Relaxed structures: InGaSe2

In InGaSe2, every Se atom was replaced by S or Te. Each began in the structure of InGaSe2, and the atoms and the lattice relaxed within its symmetry.

InGaSe2 (P63mc), relaxed in PBE+D3 (VASP):
{"group": "P6_3mc", "cell": {"a": 3.921, "c": 16.521}, "sites": [["Ga", "2b", "1/3", "2/3", 0.167], ["In", "2b", "1/3", "2/3", 0.3259], ["Se", "2b", "1/3", "2/3", 0.5996], ["Se", "2b", "1/3", "2/3", 0.9075]]}

InGaSe2 (P63mc), relaxed in r2SCAN+rVV10 (VASP):
{"group": "P6_3mc", "cell": {"a": 3.878, "c": 16.595}, "sites": [["Ga", "2b", "1/3", "2/3", 0.1677], ["In", "2b", "1/3", "2/3", 0.3251], ["Se", "2b", "1/3", "2/3", 0.6007], ["Se", "2b", "1/3", "2/3", 0.9065]]}

InGaSe2 (P63mc), relaxed in optB88-vdW (CP2K):
{"group": "P6_3mc", "cell": {"a": 3.959, "c": 16.667}, "sites": [["Ga", "2b", "1/3", "2/3", 0.1666], ["In", "2b", "1/3", "2/3", 0.3263], ["Se", "2b", "1/3", "2/3", 0.5985], ["Se", "2b", "1/3", "2/3", 0.9085]]}

InGaS2 (P63mc), relaxed in PBE+D3(BJ) (GPAW):
{"group": "P6_3mc", "cell": {"a": 3.727, "c": 15.845}, "sites": [["Ga", "2b", "1/3", "2/3", 0.1637], ["In", "2b", "1/3", "2/3", 0.329], ["S", "2b", "1/3", "2/3", 0.598], ["S", "2b", "1/3", "2/3", 0.9093]]}

InGaS2 (P63mc), relaxed in PBE+D3 (VASP):
{"group": "P6_3mc", "cell": {"a": 3.744, "c": 15.979}, "sites": [["Ga", "2b", "1/3", "2/3", 0.1638], ["In", "2b", "1/3", "2/3", 0.3284], ["S", "2b", "1/3", "2/3", 0.6002], ["S", "2b", "1/3", "2/3", 0.9076]]}

InGaS2 (P63mc), relaxed in r2SCAN+rVV10 (VASP):
{"group": "P6_3mc", "cell": {"a": 3.713, "c": 15.977}, "sites": [["Ga", "2b", "1/3", "2/3", 0.1641], ["In", "2b", "1/3", "2/3", 0.3279], ["S", "2b", "1/3", "2/3", 0.6008], ["S", "2b", "1/3", "2/3", 0.9072]]}

InGaS2 (P63mc), relaxed in optB88-vdW (CP2K):
{"group": "P6_3mc", "cell": {"a": 3.77, "c": 16.055}, "sites": [["Ga", "2b", "1/3", "2/3", 0.1634], ["In", "2b", "1/3", "2/3", 0.3289], ["S", "2b", "1/3", "2/3", 0.5988], ["S", "2b", "1/3", "2/3", 0.9089]]}

InGaTe2 (P63mc), relaxed in PBE+D3(BJ) (GPAW):
{"group": "P6_3mc", "cell": {"a": 4.177, "c": 17.126}, "sites": [["Ga", "2b", "1/3", "2/3", 0.1705], ["In", "2b", "1/3", "2/3", 0.323], ["Te", "2b", "1/3", "2/3", 0.5979], ["Te", "2b", "1/3", "2/3", 0.9086]]}

InGaTe2 (P63mc), relaxed in r2SCAN+rVV10 (VASP):
{"group": "P6_3mc", "cell": {"a": 4.183, "c": 17.491}, "sites": [["Ga", "2b", "1/3", "2/3", 0.1721], ["In", "2b", "1/3", "2/3", 0.3212], ["Te", "2b", "1/3", "2/3", 0.6024], ["Te", "2b", "1/3", "2/3", 0.9043]]}

InGaS2 (P63mc), held on the lattice of InGaSe2, relaxed in PBE+D3(BJ) (GPAW):
{"group": "P6_3mc", "cell": {"a": 3.89, "c": 16.382}, "sites": [["Ga", "2b", "1/3", "2/3", 0.1661], ["In", "2b", "1/3", "2/3", 0.3275], ["S", "2b", "1/3", "2/3", 0.6066], ["S", "2b", "1/3", "2/3", 0.8998]]}

InGaS2 (P63mc), held on the lattice of InGaSe2, relaxed in r2SCAN+rVV10 (VASP):
{"group": "P6_3mc", "cell": {"a": 3.878, "c": 16.587}, "sites": [["Ga", "2b", "1/3", "2/3", 0.1671], ["In", "2b", "1/3", "2/3", 0.3262], ["S", "2b", "1/3", "2/3", 0.6098], ["S", "2b", "1/3", "2/3", 0.897]]}
